Ta2WNbSe8 (P-6m2)

Ta2WNbSe8 was modelled from Ta2WMoSe8 (P-6m2; itself made from MoSe2 by substitution) by replacing Mo by Nb.

Structure relaxed by r2SCAN+D3(BJ) in the program VASP. Also run on that structure: the hybrid HSE06+D3(BJ) (VASP). Relaxed separately: rev-vdW-DF2 (VASP).

Computing times, on virtual CPUs of a shared Intel Xeon server
Method | k-points | One run
r2SCAN+D3(BJ) (VASP) | 10×10×1 | not given
r2SCAN+D3(BJ) (GPAW) | 10×10×1 | 2.4 min on 8 CPUs
rev-vdW-DF2 (VASP) | 10×10×1 | not given
r2SCAN+rVV10 (VASP) | 10×10×1 | not given
HSE06+D3(BJ) (VASP) | 10×10×1 | not given
One run is the wall time to compute the 12-atom cell from scratch, at fixed geometry with those k-points, plus any analysis of its bands, orbitals and charges, which differs between methods. HSE06+D3(BJ) (VASP) takes its exact exchange from every second k-point along each axis.

HSE06+D3(BJ) tends to make a metal's bands too wide and its moments too large, so a GGA is often nearer to measurement. The density of states is a broadened average over interpolated bands, and can be 20% or more from the value at the Fermi level itself.

The crystal is hexagonal, P-6m2 (No. 187), with a = 3.412 Å, c = 25.923 Å. Its sites are Se 2i (2/3, 1/3, 0.3142), 2g (0, 0, 0.0627), 2i (2/3, 1/3, 0.1851), 2g (0, 0, 0.4353); Nb 1f (2/3, 1/3, 1/2); Ta 2g (0, 0, 0.2497); W 1e (2/3, 1/3, 0).

Property | r2SCAN+D3(BJ) | HSE06+D3(BJ) | rev-vdW-DF2
Formation energy (eV/atom) | −0.849 | n/a | −0.750
Volume per atom (Å³) | 21.79 | n/a | 21.77
Density of states within 0.4 eV of E_F (states/eV per atom) | 0.52 | 0.41 | 0.56

It has no band gap in r2SCAN+D3(BJ), and the states at the Fermi level are mainly Ta d and Nb d. It has none in HSE06+D3(BJ) either.